Tetragonal HfPt2Zn from first principles

This crystal was built from HfIr2Zn (P4/mmm) by replacing Ir by Pt.

r2SCAN: meta-GGA DFT (our DFT code), gave the structure
HSE06: hybrid DFT (our DFT code), relaxed for itself

Computing times, on virtual CPUs of a shared AMD EPYC server
Method | k-points | One run
r2SCAN (our DFT code) | 8×8×10 | 36 s on 1 CPU
OFR2 (VASP) | 8×8×10 | not given
r2SCAN+SOC (our DFT code) | 8×8×10 | 85 s on 1 CPU
HSE06 (our DFT code) | 7×7×8 | 56 s on 2 CPUs
HSEsol+SOC (our DFT code) | 7×7×8 | 1.8 min on 8 CPUs
One run is the wall time to compute the 4-atom cell from scratch, at fixed geometry with those k-points, plus any analysis of its bands, orbitals and charges, which differs between methods.

A machine-learned potential finds that this structure, once disturbed, distorts and gains at least 31 meV per atom. The plasma energy is the unscreened one, from the bands' slopes on the Fermi surface, which was sampled on a fine grid of its own, and not on the k-mesh. It is not the plasmon's energy, which is shifted by transitions between bands. Among metals that have been measured, Drude fits to optical data mostly come within 10% of such values for simple and noble metals. They are up to about 40% lower for transition metals and their compounds, and lower still for strongly correlated ones. The mean over directions is a root mean square, and can be far from the value in any one direction: here the values in the basal plane and along c differ by a factor of up to 3.1. Spin-orbit coupling can matter with Hf and Pt: in tests on metals with 5d elements, it lowered the plasma energy by 5% typically and 17% at most. The product ρλ of resistivity and mean free path follows from the Fermi surface alone, which was sampled on a fine grid of its own, and not on the k-mesh. It assumes one mean free path λ for all electrons, and gives neither ρ nor λ by itself. The smaller it is, the less resistivity a thin film's or wire's surfaces add. As a guide to real films it is rough: among metals that have been measured, fits to resistivity against thickness match it for some, and are larger for most, at times tenfold. The mean over directions is a harmonic one, and can be far from the value in any one direction: here the values in the basal plane and along c differ by a factor of up to 7.8. Spin-orbit coupling can matter with Hf and Pt: in tests on W and Pt, it raised ρλ by 10 to 25%. HSE06 tends to make a metal's bands too wide and its moments too large, so a GGA is often nearer to measurement.

Method | Formation energy (eV/atom) | Volume per atom (Å³) | Drude plasma energy (mean over directions), in eV | Resistivity times mean free path, ρλ (mean over directions), in 10⁻¹⁶ Ω m²
r2SCAN | −0.792 | 16.10 | 5.01 | 13.0
HSE06 | −0.866 | 16.16 | n/a | n/a

It has no band gap in r2SCAN, and the states at the Fermi level are mainly Hf d and Pt d. It has none in HSE06 or HSEsol+SOC either.

At 0 K, PBEsol in our DFT code finds no imaginary vibration at the zone centre, though the machine-learned potential PET-MAD-S 1.6 finds a vibration that is very soft or unstable.

The crystal is tetragonal (P4/mmm). Its primitive cell in fractional coordinates:
a, b, c = 4.077, 4.077, 3.875 Å; α, β, γ = 90°, 90°, 90°
Zn 0.5 0.5 0
Hf 0 0 0
Pt 0 0.5 0.5
Pt 0.5 0 0.5